Crystal record: BaSrSn2S6 (P-6m2)

BaSrSn2S6 was modelled from BaSrTi2S6 (P-6m2; itself made from BaTiS3 by substitution) by replacing Ti by Sn.

The geometry is from PBEsol (VASP, 450 eV cutoff) under symmetry constraints. Values from the machine-learned potential MACE-MPA-0 follow a separate relaxation.

Computing times, on virtual CPUs of a shared server
Method | k-points | One run
PBEsol (VASP) | 6×6×6 | 3 min on 1 CPU
MACE-MPA-0 | n/a | under 1 s on 1 CPU
One run is the wall time to compute the 10-atom cell from scratch, at fixed geometry with those k-points, plus any analysis of its bands, orbitals and charges, which differs between methods.

A machine-learned potential finds that this structure, once disturbed, distorts and gains at least 73 meV per atom. The formation energy's elemental references include the S8 molecule.

Property | PBEsol | MACE-MPA-0
Band gap (eV) | 0.05 | n/a
Formation energy (eV/atom) | −1.002 | −0.968
Volume per atom (Å³) | 24.77 | 26.14

At 0 K, MACE-MPA-0 finds it unstable, with imaginary vibration at the zone centre (down to 94i cm⁻¹).

The crystal is hexagonal (P-6m2). Its primitive cell in extended XYZ format, in Å:
10
Lattice="6.7717 0 0 -3.3858 5.8644 0 0 0 6.237" pbc="T T T"
S 1.65 2.957 3.118
S 1.643 0.949 0
S 3.386 3.967 0
S 0 5.815 3.118
S 5.129 0.949 0
S -1.65 2.957 3.118
Sn 3.386 1.955 4.681
Sn 3.386 1.955 1.556
Sr 0 0 3.118
Ba 0 3.91 0